Relaxed structures: HfTiPt3Ni3

Hydrostatic pressure was applied to HfTiPt3Ni3. The atoms and the lattice relaxed at each pressure.

HfTiPt3Ni3 (Fmmm), at 1.5 GPa, relaxed in r2SCAN (VASP):
{"group": "Fmmm", "cell": {"a": 7.555, "b": 7.692, "c": 15.184}, "sites": [["Hf", "8i", 0, 0, 0.1274], ["Ni", "8c", 0, 0.25, 0.25], ["Ni", "8d", 0.25, 0, 0.25], ["Ni", "8h", 0, 0.2472, 0.5], ["Pt", "8g", 0.2413, 0, 0.5], ["Pt", "16j", 0.25, 0.25, 0.1297], ["Ti", "8i", 0, 0, 0.3692]]}

HfTiPt3Ni3 (Fmmm), at 1.5 GPa, relaxed in PBEsol (VASP):
{"group": "Fmmm", "cell": {"a": 7.525, "b": 7.648, "c": 15.074}, "sites": [["Hf", "8i", 0, 0, 0.1275], ["Ni", "8c", 0, 0.25, 0.25], ["Ni", "8d", 0.25, 0, 0.25], ["Ni", "8h", 0, 0.2471, 0.5], ["Pt", "8g", 0.241, 0, 0.5], ["Pt", "16j", 0.25, 0.25, 0.1296], ["Ti", "8i", 0, 0, 0.3694]]}

HfTiPt3Ni3 (Fmmm), at 3 GPa, relaxed in r2SCAN (VASP):
{"group": "Fmmm", "cell": {"a": 7.539, "b": 7.677, "c": 15.149}, "sites": [["Hf", "8i", 0, 0, 0.1274], ["Ni", "8c", 0, 0.25, 0.25], ["Ni", "8d", 0.25, 0, 0.25], ["Ni", "8h", 0, 0.2473, 0.5], ["Pt", "8g", 0.2412, 0, 0.5], ["Pt", "16j", 0.25, 0.25, 0.1297], ["Ti", "8i", 0, 0, 0.3692]]}

HfTiPt3Ni3 (Fmmm), at 3 GPa, relaxed in PBEsol (VASP):
{"group": "Fmmm", "cell": {"a": 7.51, "b": 7.633, "c": 15.042}, "sites": [["Hf", "8i", 0, 0, 0.1275], ["Ni", "8c", 0, 0.25, 0.25], ["Ni", "8d", 0.25, 0, 0.25], ["Ni", "8h", 0, 0.2472, 0.5], ["Pt", "8g", 0.241, 0, 0.5], ["Pt", "16j", 0.25, 0.25, 0.1296], ["Ti", "8i", 0, 0, 0.3694]]}

HfTiPt3Ni3 (Fmmm), at 6 GPa, relaxed in r2SCAN (VASP):
{"group": "Fmmm", "cell": {"a": 7.51, "b": 7.648, "c": 15.084}, "sites": [["Hf", "8i", 0, 0, 0.1275], ["Ni", "8c", 0, 0.25, 0.25], ["Ni", "8d", 0.25, 0, 0.25], ["Ni", "8h", 0, 0.2475, 0.5], ["Pt", "8g", 0.2411, 0, 0.5], ["Pt", "16j", 0.25, 0.25, 0.1297], ["Ti", "8i", 0, 0, 0.3691]]}

HfTiPt3Ni3 (Fmmm), at 6 GPa, relaxed in PBEsol (VASP):
{"group": "Fmmm", "cell": {"a": 7.481, "b": 7.605, "c": 14.979}, "sites": [["Hf", "8i", 0, 0, 0.3724], ["Ni", "8c", 0, 0.25, 0.25], ["Ni", "8d", 0.25, 0, 0.25], ["Ni", "8h", 0, 0.2474, 0], ["Pt", "8g", 0.2408, 0, 0], ["Pt", "16j", 0.25, 0.25, 0.1296], ["Ti", "8i", 0, 0, 0.1308]]}
